Relaxed structures: ZnGa2O4

In ZnGa2O4, one Zn atom in 4 was replaced by C, V or Nb. All runs used one cell of 28 atoms, in which the atoms and the lattice relaxed.

C substituting for Zn in ZnGa2O4 (Fd-3m), 1 in 4, relaxed in r2SCAN:
28
Lattice="0.1094 4.1966 -4.24 0.1113 4.1952 4.2386 8.2911 0.221 0.0017" pbc="T T T"
O 1.052 3.358 -3.177
Ga 1.222 5.315 -3.13
O 3.187 5.397 -3.032
Zn 2.125 2.15 -2.026
O 7.251 3.271 -1.297
Ga 5.252 3.25 -1.125
O 1.268 5.404 -1.137
O 3.204 7.287 -1.137
Ga 3.233 5.274 -1
Ga 1.239 7.418 -1.001
O 0.985 1.043 -0.853
O 3.265 3.257 -0.854
O 5.104 5.082 -0.77
Zn 8.377 4.387 -0.096
O 7.141 1.574 0.88
O 5.394 2.951 0.877
Ga 5.303 5.467 1.02
Ga 7.462 7.441 1.021
Ga 3.143 3.179 1.11
O 3.31 5.137 1.062
O 7.323 5.501 1.134
O 5.442 7.408 1.132
O 1.176 3.097 1.208
C 6.269 2.264 1.624
O 5.402 5.445 2.941
Ga 7.4 5.466 3.117
O 7.551 3.635 3.473
Zn 4.28 4.326 4.141

C substituting for Zn in ZnGa2O4 (Fd-3m), 1 in 4, relaxed in PBEsol:
28
Lattice="0.1065 4.2002 -4.2411 0.1052 4.2012 4.2421 8.3188 0.2116 -0.0012" pbc="T T T"
O 1.057 3.351 -3.181
O 5.347 3.215 -3.11
Ga 1.228 5.312 -3.133
O 3.196 5.403 -3.037
Zn 2.131 2.149 -2.022
O 7.278 3.271 -1.295
Ga 5.271 3.25 -1.123
O 1.266 5.402 -1.138
O 3.206 7.298 -1.138
Ga 3.241 5.28 -1.001
Ga 1.232 7.42 -1
O 0.986 1.04 -0.857
O 3.276 3.259 -0.857
O 5.124 5.096 -0.78
O 7.667 7.816 -0.782
Zn 8.4 4.385 -0.095
O 7.162 1.56 0.891
O 5.422 2.947 0.893
Ga 5.311 5.471 1.021
Ga 7.479 7.443 1.021
Ga 3.136 3.188 1.108
O 3.31 5.149 1.061
O 7.338 5.497 1.131
O 1.169 3.098 1.204
C 6.292 2.253 1.621
O 5.408 5.441 2.948
Ga 7.415 5.461 3.116
Zn 4.283 4.329 4.148

C substituting for Zn in ZnGa2O4 (Fd-3m), 1 in 4, relaxed in r2SCAN+rVV10:
28
Lattice="0.1091 4.1818 -4.2311 0.1101 4.1812 4.2306 8.2583 0.2196 0.0009" pbc="T T T"
O 1.047 3.345 -3.172
Ga 1.209 5.299 -3.122
O 3.174 5.375 -3.025
Zn 2.117 2.142 -2.025
O 7.224 3.259 -1.293
Ga 5.231 3.238 -1.124
O 1.26 5.385 -1.133
O 3.194 7.262 -1.133
Ga 3.22 5.254 -0.999
Ga 1.234 7.392 -0.999
O 0.983 1.041 -0.852
O 3.251 3.243 -0.853
O 5.089 5.067 -0.774
Zn 8.344 4.371 -0.097
O 7.115 1.562 0.883
O 5.373 2.945 0.88
Ga 5.285 5.444 1.016
Ga 7.428 7.421 1.017
Ga 3.136 3.166 1.109
O 3.297 5.12 1.059
O 7.295 5.481 1.131
O 5.418 7.384 1.13
O 1.17 3.089 1.206
C 6.245 2.255 1.631
O 5.378 5.426 2.937
Ga 7.371 5.447 3.108
O 7.514 3.618 3.459
Zn 4.26 4.313 4.133

V substituting for Zn in ZnGa2O4 (Fd-3m), 1 in 4, spin-polarized, relaxed in r2SCAN:
{"group": "P-4m2", "cell": {"a": 5.936, "c": 8.325}, "sites": [["Ga", "4j", 0, 0.2477, 0.3739], ["Ga", "4k", 0.249, 0.5, 0.1234], ["O", "4j", 0, 0.2263, 0.6136], ["O", "4j", 0, 0.2747, 0.136], ["O", "4k", 0.2237, 0.5, 0.3652], ["O", "4k", 0.2753, 0.5, 0.8851], ["V", "1c", 0.5, 0.5, 0.5], ["Zn", "1a", 0, 0, 0], ["Zn", "2g", 0, 0.5, 0.751]]}

V substituting for Zn in ZnGa2O4 (Fd-3m), 1 in 4, spin-polarized, relaxed in PBEsol:
{"group": "P-4m2", "cell": {"a": 5.938, "c": 8.358}, "sites": [["Ga", "4j", 0, 0.2472, 0.3745], ["Ga", "4k", 0.2493, 0.5, 0.1233], ["O", "4j", 0, 0.2276, 0.6134], ["O", "4j", 0, 0.2744, 0.1375], ["O", "4k", 0.2288, 0.5, 0.3678], ["O", "4k", 0.2744, 0.5, 0.885], ["V", "1c", 0.5, 0.5, 0.5], ["Zn", "1a", 0, 0, 0], ["Zn", "2g", 0, 0.5, 0.7513]]}

V substituting for Zn in ZnGa2O4 (Fd-3m), 1 in 4, spin-polarized, relaxed in r2SCAN+rVV10:
{"group": "P-4m2", "cell": {"a": 5.921, "c": 8.301}, "sites": [["Ga", "4j", 0, 0.2477, 0.3739], ["Ga", "4k", 0.249, 0.5, 0.1234], ["O", "4j", 0, 0.2265, 0.6137], ["O", "4j", 0, 0.2744, 0.1358], ["O", "4k", 0.2238, 0.5, 0.3654], ["O", "4k", 0.2751, 0.5, 0.8849], ["V", "1c", 0.5, 0.5, 0.5], ["Zn", "1a", 0, 0, 0], ["Zn", "2g", 0, 0.5, 0.751]]}

Nb substituting for Zn in ZnGa2O4 (Fd-3m), 1 in 4, spin-polarized, relaxed in r2SCAN:
{"group": "P-4m2", "cell": {"a": 5.971, "c": 8.435}, "sites": [["Ga", "4j", 0, 0.2435, 0.3711], ["Ga", "4k", 0.2473, 0.5, 0.1195], ["Nb", "1c", 0.5, 0.5, 0.5], ["O", "4j", 0, 0.2286, 0.6114], ["O", "4j", 0, 0.2742, 0.1361], ["O", "4k", 0.2205, 0.5, 0.3598], ["O", "4k", 0.2764, 0.5, 0.8848], ["Zn", "1a", 0, 0, 0], ["Zn", "2g", 0, 0.5, 0.7534]]}

Nb substituting for Zn in ZnGa2O4 (Fd-3m), 1 in 4, spin-polarized, relaxed in PBEsol:
{"group": "P-4m2", "cell": {"a": 5.976, "c": 8.441}, "sites": [["Ga", "4j", 0, 0.2434, 0.3714], ["Ga", "4k", 0.2475, 0.5, 0.1196], ["Nb", "1c", 0.5, 0.5, 0.5], ["O", "4j", 0, 0.2294, 0.6116], ["O", "4j", 0, 0.2737, 0.1361], ["O", "4k", 0.2225, 0.5, 0.3612], ["O", "4k", 0.2757, 0.5, 0.8844], ["Zn", "1a", 0, 0, 0], ["Zn", "2g", 0, 0.5, 0.753]]}

Nb substituting for Zn in ZnGa2O4 (Fd-3m), 1 in 4, spin-polarized, relaxed in r2SCAN+rVV10:
{"group": "P-4m2", "cell": {"a": 5.956, "c": 8.411}, "sites": [["Ga", "4j", 0, 0.2435, 0.371], ["Ga", "4k", 0.2472, 0.5, 0.1194], ["Nb", "1c", 0.5, 0.5, 0.5], ["O", "4j", 0, 0.2289, 0.6114], ["O", "4j", 0, 0.2739, 0.1358], ["O", "4k", 0.2203, 0.5, 0.3597], ["O", "4k", 0.2763, 0.5, 0.8846], ["Zn", "1a", 0, 0, 0], ["Zn", "2g", 0, 0.5, 0.7533]]}
